Crystal record: MoWIr4Si2 (P4/mmm)

This crystal was modelled from WIr2Ga (P4/mmm) by making a 1 + 1 superlattice of W and Mo (110) planes, then replacing Ga by Si.

How was it computed?
We optimised the atoms and lattice with plane-wave r2SCAN in VASP, keeping the symmetry. For comparison we relaxed it with PBEsol (VASP) and the machine-learned potential PET-OMat-S.

Computing times, on virtual CPUs of a shared AMD EPYC server
Method | k-points | One run
r2SCAN (VASP) | 9×9×5 | not given
r2SCAN (GPAW) | 9×9×5 | 2.4 min on 8 CPUs
PBEsol (VASP) | 9×9×5 | not given
TM (VASP) | 9×9×5 | not given
PET-OMat-S | n/a | under 1 s on 1 CPU
PBEsol+DMFT (w2dynamics) | 10×10×6 | not given
One run is the wall time to compute the 8-atom cell from scratch, at fixed geometry with those k-points, plus any analysis of its bands, orbitals and charges, which differs between methods. DMFT's k-points and times are for primitive cells, which can have fewer atoms, and one run covers its bands and all the iterations of its loop.

The density of states is a broadened average over interpolated bands, and can be 20% or more from the value at the Fermi level itself.

Where are the atoms?
data_MoWIr4Si2
_symmetry_space_group_name_H-M 'P4/mmm'
_symmetry_Int_Tables_number 123
_cell_length_a 3.969
_cell_length_b 3.969
_cell_length_c 7.055
_cell_angle_alpha 90
_cell_angle_beta 90
_cell_angle_gamma 90
loop_
_atom_site_label
_atom_site_fract_x
_atom_site_fract_y
_atom_site_fract_z
Si1 0.5 0.5 0.5
Si2 0 0 0.5
Mo1 0.5 0.5 0
W1 0 0 0
Ir1 0 0.5 0.2887

What does the calculation predict?
Formation energy (eV/atom): r2SCAN gives −0.425, PBEsol gives −0.447, PET-OMat-S gives −0.417
Volume per atom (Å³): r2SCAN gives 13.89, PBEsol gives 13.74, PET-OMat-S gives 14.11
Bulk modulus (GPa): PET-OMat-S gives 282
Density of states at E_F (states/eV per atom): r2SCAN gives 0.37, PBEsol gives 0.45

It has no band gap in r2SCAN, and the states at the Fermi level are mainly Ir d, W d and Mo d. Dynamical mean-field theory (PBEsol+DMFT in w2dynamics; U = 3.2 eV and J = 0.53 eV on Mo d) describes the paramagnet at 600 K. Such results depend on U and J. The paramagnet is a Fermi liquid. It has a mass enhancement of 1.1 and no large unscreened d moment.

What is known of its stability?
At 0 K, PET-OMat-S finds a vibration that is very soft or unstable.